Relaxed structures: Sc2Co6B

One point defect at a time was put into Sc2Co6B: B vacancy; Co vacancy; B-on-Co antisite. The perfect cell has 36 atoms. Its lattice was held, and the atoms relaxed.

Sc2Co6B (Fm-3m), relaxed in PBEsol:
{"group": "Fm-3m", "cell": {"a": 7.395}, "sites": [["B", "4a", 0, 0, 0], ["Co", "24e", 0, 0, 0.2639], ["Sc", "8c", 0.25, 0.25, 0.25]]}

A neutral B vacancy in Sc2Co6B (Fm-3m), 36-atom cell, spin-polarized, relaxed in PBEsol:
{"group": "Pm-3m", "cell": {"a": 7.395}, "sites": [["B", "3c", 0, 0.5, 0.5], ["Co", "6e", 0, 0, 0.2393], ["Co", "6f", 0.2634, 0.5, 0.5], ["Co", "12h", 0, 0.2318, 0.5], ["Sc", "8g", 0.2518, 0.2518, 0.2518]]}

A neutral B vacancy in Sc2Co6B (Fm-3m), 36-atom cell, spin-polarized, relaxed in r2SCAN:
{"group": "Pm-3m", "cell": {"a": 7.427}, "sites": [["B", "3c", 0, 0.5, 0.5], ["Co", "6e", 0, 0, 0.2434], ["Co", "6f", 0.262, 0.5, 0.5], ["Co", "12h", 0, 0.2345, 0.5], ["Sc", "8g", 0.2533, 0.2533, 0.2533]]}

A neutral Co vacancy in Sc2Co6B (Fm-3m), 36-atom cell, spin-polarized, relaxed in PBEsol:
{"group": "P4mm", "cell": {"a": 7.395, "c": 7.395}, "sites": [["B", "1a", 0, 0, 0.0035], ["B", "1b", 0.5, 0.5, 0.9665], ["B", "2c", 0, 0.5, 0.505], ["Co", "1a", 0, 0, 0.2682], ["Co", "1a", 0, 0, 0.7391], ["Co", "1b", 0.5, 0.5, 0.2465], ["Co", "2c", 0, 0.5, 0.2403], ["Co", "2c", 0, 0.5, 0.768], ["Co", "4e", 0, 0.2355, 0.508], ["Co", "4e", 0, 0.265, 0.9965], ["Co", "4f", 0.2382, 0.5, 0.0079], ["Co", "4f", 0.2675, 0.5, 0.4895], ["Sc", "4d", 0.2462, 0.2462, 0.2494], ["Sc", "4d", 0.2622, 0.2622, 0.752]]}

A neutral Co vacancy in Sc2Co6B (Fm-3m), 36-atom cell, spin-polarized, relaxed in r2SCAN (doubtful):
{"group": "P4mm", "cell": {"a": 7.427, "c": 7.427}, "sites": [["B", "1a", 0, 0, 0.0048], ["B", "1b", 0.5, 0.5, 0.9667], ["B", "2c", 0, 0.5, 0.504], ["Co", "1a", 0, 0, 0.2679], ["Co", "1a", 0, 0, 0.7391], ["Co", "1b", 0.5, 0.5, 0.2417], ["Co", "2c", 0, 0.5, 0.2378], ["Co", "2c", 0, 0.5, 0.7698], ["Co", "4e", 0, 0.2379, 0.5072], ["Co", "4e", 0, 0.2627, 0.9965], ["Co", "4f", 0.2379, 0.5, 0.0069], ["Co", "4f", 0.2683, 0.5, 0.4923], ["Sc", "4d", 0.2473, 0.2473, 0.2494], ["Sc", "4d", 0.2601, 0.2601, 0.7528]]}

A neutral B-on-Co antisite in Sc2Co6B (Fm-3m), 36-atom cell, spin-polarized, relaxed in PBEsol:
{"group": "P4mm", "cell": {"a": 7.395, "c": 7.395}, "sites": [["B", "1a", 0, 0, 0.0068], ["B", "1b", 0.5, 0.5, 0.5927], ["B", "1b", 0.5, 0.5, 0.9745], ["B", "2c", 0, 0.5, 0.5095], ["Co", "1a", 0, 0, 0.2723], ["Co", "1a", 0, 0, 0.7414], ["Co", "1b", 0.5, 0.5, 0.2543], ["Co", "2c", 0, 0.5, 0.2435], ["Co", "2c", 0, 0.5, 0.7725], ["Co", "4e", 0, 0.237, 0.5116], ["Co", "4e", 0, 0.2651, 0.0001], ["Co", "4f", 0.238, 0.5, 0.0132], ["Co", "4f", 0.2578, 0.5, 0.4932], ["Sc", "4d", 0.2454, 0.2454, 0.2536], ["Sc", "4d", 0.2624, 0.2624, 0.7551]]}

A neutral B-on-Co antisite in Sc2Co6B (Fm-3m), 36-atom cell, spin-polarized, relaxed in r2SCAN (doubtful):
{"group": "P4mm", "cell": {"a": 7.427, "c": 7.427}, "sites": [["B", "1a", 0, 0, 0.0074], ["B", "1b", 0.5, 0.5, 0.5725], ["B", "1b", 0.5, 0.5, 0.9884], ["B", "2c", 0, 0.5, 0.5101], ["Co", "1a", 0, 0, 0.2733], ["Co", "1a", 0, 0, 0.7306], ["Co", "1b", 0.5, 0.5, 0.261], ["Co", "2c", 0, 0.5, 0.245], ["Co", "2c", 0, 0.5, 0.7729], ["Co", "4e", 0, 0.239, 0.5172], ["Co", "4e", 0, 0.2624, 0.9943], ["Co", "4f", 0.2386, 0.5, 0.0145], ["Co", "4f", 0.2545, 0.5, 0.4928], ["Sc", "4d", 0.2452, 0.2452, 0.2537], ["Sc", "4d", 0.2694, 0.2694, 0.7552]]}
